Crystal record: MnFe5Pt2 (I4/mmm)

MnFe5Pt2 was modelled from MnFe5Co2 (I4/mmm; itself made from Fe5Co3 by substitution) by replacing Co by Pt.

Method
Structure relaxed by PBEsol in the program VASP. Relaxed separately: the machine-learned potential PET-OMat-S.

Computing times, on virtual CPUs of a shared Intel Xeon server
Method | k-points | One run
PBEsol (VASP) | 9×9×9 | not given
LAK (VASP) | 9×9×9 | not given
PET-OMat-S | n/a | under 1 s on 1 CPU
PBEsol+DMFT (w2dynamics) | 10×10×10 | 14 min on 8 CPUs
One run is the wall time to compute the 8-atom cell from scratch, at fixed geometry with those k-points, plus any analysis of its bands, orbitals and charges, which differs between methods. DMFT's k-points and times are for primitive cells, which can have fewer atoms, and one run covers its bands and all the iterations of its loop.

The cell's proportions changed by 52% as it relaxed. The formation energy's elemental references include antiferromagnetic fcc Mn. The anisotropy is the energy with the spins across an axis, as a mean over such directions, less that with them along it. Here that axis is the crystal's main axis of symmetry. It is the spin-orbit part alone, with no dipolar or shape energy, for a perfectly ordered crystal at 0 K, from the magnetic force theorem on a finer k-mesh than the one listed (in the first method, 17×17×17). In tests on 17 metals, PBEsol gave the measured sign for 16, but came within a factor of two for only 10. Bulk MnFe5Pt2 was computed with parallel spins. At its relaxed geometry under PBEsol, one antiparallel start ends about 40 meV per magnetic atom higher, and no other order was tried.

Structure
data_MnFe5Pt2
_symmetry_space_group_name_H-M 'I4/mmm'
_symmetry_Int_Tables_number 139
_cell_length_a 5.11
_cell_length_b 5.11
_cell_length_c 7.705
_cell_angle_alpha 90
_cell_angle_beta 90
_cell_angle_gamma 90
loop_
_atom_site_label
_atom_site_fract_x
_atom_site_fract_y
_atom_site_fract_z
Mn1 0 0 0.5
Fe1 0 0 0
Fe2 0.25 0.25 0.25
Pt1 0 0.5 0

Stability
At 0 K, PET-OMat-S finds no imaginary vibration in a supercell of 64 atoms.

Properties
Method | Formation energy (eV/atom) | Spin moment per atom (μB) | Volume per atom (Å³) | Magnetocrystalline anisotropy (positive for an easy axis), in meV/atom
PBEsol | −0.009 | 2.10 | 12.58 | 0.647
PET-OMat-S | −0.071 | n/a | 13.03 | n/a

It has no band gap in PBEsol, and the states at the Fermi level are mainly Fe d. Dynamical mean-field theory (PBEsol+DMFT in w2dynamics; U = 6.6 eV and J = 0.82 eV on Fe d; U = 6 eV and J = 0.76 eV on Mn d) describes the paramagnet at 600 K. Such results depend on U and J. The paramagnet is a metal whose carriers scatter off the localised d electrons of Mn, so no mass enhancement is given. It has unscreened d moments of up to 3.1 μB.